Ni2Co7 (Immm)

Ni2Co7 was built from Ag2Cu7 (Immm) by replacing Ag by Ni, then replacing Cu by Co.

Structure relaxed by r2SCAN in our DFT code. Also run on that structure: optPBE-vdW (VASP). Relaxed separately: PBEsol (our DFT code) and the machine-learned potential PET-OMat-S.

Computing times, on virtual CPUs of a shared AMD EPYC server
Method | k-points | One run
r2SCAN (our DFT code) | 13×13×13 | 2.3 min on 6 CPUs
PBEsol (our DFT code) | 13×13×13 | 3.3 min on 2 CPUs
optPBE-vdW (VASP) | 13×13×13 | not given
r2SCAN+rVV10 (our DFT code) | 13×13×13 | 1.8 min on 4 CPUs
PET-OMat-S | n/a | under 1 s on 1 CPU
PBEsol+DMFT (w2dynamics) | 14×14×14 | not given
One run is the wall time to compute the 9-atom cell from scratch, at fixed geometry with those k-points, plus any analysis of its bands, orbitals and charges, which differs between methods. DMFT's k-points and times are for primitive cells, which can have fewer atoms, and one run covers its bands and all the iterations of its loop.

r2SCAN tends to overstate a metal's moments. optPBE-vdW is a nonlocal van der Waals functional whose exchange was fitted to molecular dimers. The density of states is a broadened average over interpolated bands, and can be 20% or more from the value at the Fermi level itself. Bulk Ni2Co7 was computed with parallel spins. At its relaxed geometry under PBEsol, the lower of two antiparallel starts ends about 25 meV per magnetic atom higher, and no other order was tried.

The crystal is orthorhombic (Immm). Its primitive cell in POSCAR format:
Ni2Co7
1.0
-2.4685 0 0
0 3.5082 0
1.2342 -1.7541 -11.1353
Co Ni
7 2
Direct
0 0 0
0.8887 0.8887 0.7774
0.1113 0.1113 0.2226
0.667 0.667 0.3339
0.333 0.333 0.6661
0.5559 0.5559 0.1118
0.4441 0.4441 0.8882
0.7779 0.7779 0.5558
0.2221 0.2221 0.4442

Property | Method and value
Formation energy (eV/atom) | r2SCAN gives −0.015, PBEsol gives 0.008, PET-OMat-S gives 0.009
Spin moment per atom (μB) | r2SCAN gives 1.59, PBEsol gives 1.40, optPBE-vdW gives 1.39
Volume per atom (Å³) | r2SCAN gives 10.71, PBEsol gives 10.40, PET-OMat-S gives 10.83
Bulk modulus (GPa) | PET-OMat-S gives 170
Density of states at E_F (states/eV per atom) | r2SCAN gives 0.81, PBEsol gives 1.07, optPBE-vdW gives 1.12

It has no band gap in r2SCAN, and the states at the Fermi level are mainly Co d and Ni d. Dynamical mean-field theory (PBEsol+DMFT in w2dynamics; U = 7.3 eV and J = 0.88 eV on Co d; U = 8.5 eV and J = 0.93 eV on Ni d) describes the paramagnet at 600 K. Such results depend on U and J. The paramagnet is a Fermi liquid. It has a mass enhancement of 2.4 and unscreened d moments of up to 1.0 μB.

At 0 K, PET-OMat-S finds no imaginary vibration in a supercell of 72 atoms.